Relaxed structures: PtSeS

Biaxial strain was applied to PtSeS in the (0001) plane. Positive strain is tensile. The atoms and the rest of the lattice relaxed, so that the only stress is the imposed one.

PtSeS (P3m1), -1.5% biaxial strain in the (0001) plane, relaxed in r2SCAN+D3(BJ) (VASP):
{"group": "P3m1", "cell": {"a": 3.58, "c": 16.107}, "sites": [["Pt", "1a", 0, 0, 0.3502], ["Pt", "1a", 0, 0, 0.6597], ["Pt", "1a", 0, 0, 0.9929], ["S", "1b", "1/3", "2/3", 0.4261], ["S", "1b", "1/3", "2/3", 0.7348], ["S", "1c", "2/3", "1/3", 0.5848], ["Se", "1b", "1/3", "2/3", 0.0788], ["Se", "1c", "2/3", "1/3", 0.2654], ["Se", "1c", "2/3", "1/3", 0.9074]]}

PtSeS (P3m1), -1.5% biaxial strain in the (0001) plane, relaxed in rev-vdW-DF2 (VASP):
{"group": "P3m1", "cell": {"a": 3.624, "c": 15.421}, "sites": [["Pt", "1a", 0, 0, 0.351], ["Pt", "1a", 0, 0, 0.6603], ["Pt", "1a", 0, 0, 0.9917], ["S", "1b", "1/3", "2/3", 0.4302], ["S", "1b", "1/3", "2/3", 0.7384], ["S", "1c", "2/3", "1/3", 0.5822], ["Se", "1b", "1/3", "2/3", 0.0816], ["Se", "1c", "2/3", "1/3", 0.2624], ["Se", "1c", "2/3", "1/3", 0.9023]]}

PtSeS (P3m1), +1.5% biaxial strain in the (0001) plane, relaxed in r2SCAN+D3(BJ) (VASP):
{"group": "P3m1", "cell": {"a": 3.689, "c": 15.093}, "sites": [["Pt", "1a", 0, 0, 0.3486], ["Pt", "1a", 0, 0, 0.6611], ["Pt", "1a", 0, 0, 0.993], ["S", "1b", "1/3", "2/3", 0.4262], ["S", "1b", "1/3", "2/3", 0.7373], ["S", "1c", "2/3", "1/3", 0.5848], ["Se", "1b", "1/3", "2/3", 0.0804], ["Se", "1c", "2/3", "1/3", 0.2626], ["Se", "1c", "2/3", "1/3", 0.9059]]}

PtSeS (P3m1), +1.5% biaxial strain in the (0001) plane, relaxed in rev-vdW-DF2 (VASP):
{"group": "P3m1", "cell": {"a": 3.734, "c": 14.467}, "sites": [["Pt", "1a", 0, 0, 0.3469], ["Pt", "1a", 0, 0, 0.662], ["Pt", "1a", 0, 0, 0.9941], ["S", "1b", "1/3", "2/3", 0.4278], ["S", "1b", "1/3", "2/3", 0.7412], ["S", "1c", "2/3", "1/3", 0.5824], ["Se", "1b", "1/3", "2/3", 0.0852], ["Se", "1c", "2/3", "1/3", 0.2573], ["Se", "1c", "2/3", "1/3", 0.903]]}

PtSeS (P3m1), +3% biaxial strain in the (0001) plane, relaxed in r2SCAN+D3(BJ) (VASP):
{"group": "P3m1", "cell": {"a": 3.744, "c": 14.642}, "sites": [["Pt", "1a", 0, 0, 0.3467], ["Pt", "1a", 0, 0, 0.6617], ["Pt", "1a", 0, 0, 0.9943], ["S", "1b", "1/3", "2/3", 0.4251], ["S", "1b", "1/3", "2/3", 0.7384], ["S", "1c", "2/3", "1/3", 0.5848], ["Se", "1b", "1/3", "2/3", 0.0822], ["Se", "1c", "2/3", "1/3", 0.2604], ["Se", "1c", "2/3", "1/3", 0.9064]]}

PtSeS (P3m1), +3% biaxial strain in the (0001) plane, relaxed in rev-vdW-DF2 (VASP):
{"group": "P3m1", "cell": {"a": 3.789, "c": 14.096}, "sites": [["Pt", "1a", 0, 0, 0.3455], ["Pt", "1a", 0, 0, 0.6623], ["Pt", "1a", 0, 0, 0.9952], ["S", "1b", "1/3", "2/3", 0.4268], ["S", "1b", "1/3", "2/3", 0.7417], ["S", "1c", "2/3", "1/3", 0.5825], ["Se", "1b", "1/3", "2/3", 0.0864], ["Se", "1c", "2/3", "1/3", 0.2558], ["Se", "1c", "2/3", "1/3", 0.9037]]}

PtSeS (P3m1), +3% biaxial strain in the (0001) plane, other dimensions held, relaxed in r2SCAN+D3(BJ) (VASP) (doubtful):
{"group": "P3m1", "cell": {"a": 3.744, "c": 15.607}, "sites": [["Pt", "1a", 0, 0, 0.3494], ["Pt", "1a", 0, 0, 0.6607], ["Pt", "1a", 0, 0, 0.9925], ["S", "1b", "1/3", "2/3", 0.4232], ["S", "1b", "1/3", "2/3", 0.733], ["S", "1c", "2/3", "1/3", 0.5882], ["Se", "1b", "1/3", "2/3", 0.0756], ["Se", "1c", "2/3", "1/3", 0.2678], ["Se", "1c", "2/3", "1/3", 0.9096]]}

PtSeS (P3m1), +3% biaxial strain in the (0001) plane, other dimensions held, relaxed in rev-vdW-DF2 (VASP):
{"group": "P3m1", "cell": {"a": 3.789, "c": 14.906}, "sites": [["Pt", "1a", 0, 0, 0.3475], ["Pt", "1a", 0, 0, 0.6619], ["Pt", "1a", 0, 0, 0.9934], ["S", "1b", "1/3", "2/3", 0.4249], ["S", "1b", "1/3", "2/3", 0.7374], ["S", "1c", "2/3", "1/3", 0.586], ["Se", "1b", "1/3", "2/3", 0.0804], ["Se", "1c", "2/3", "1/3", 0.2621], ["Se", "1c", "2/3", "1/3", 0.9064]]}
